Relaxed structures: WGe2

Films of WGe2 with (110) faces were cut to different thicknesses. Each has the bulk's composition, and bare surfaces. The in-plane lattice was held at the bulk's, and all atoms relaxed.

The (110) surface of WGe2 (I4/mmm), 14.0 Å film, relaxed in PBEsol (GPAW):
18
Lattice="4.6754 0 0 -2.3377 4.0983 0 0 0 24.6907" pbc="T T F"
Ge 0 1.292 6.383
Ge 2.338 2.806 6.383
W 2.338 0 6.661
Ge 2.338 1.363 8.801
Ge 0 2.735 8.801
W 0 0 8.896
W 2.338 0 11.19
Ge 0 1.344 11.171
Ge 2.338 2.754 11.171
W 0 0 13.501
Ge 2.338 1.344 13.52
Ge 0 2.754 13.52
W 2.338 0 15.795
Ge 0 1.363 15.89
Ge 2.338 2.735 15.89
W 0 0 18.03
Ge 2.338 1.292 18.307
Ge 0 2.806 18.307
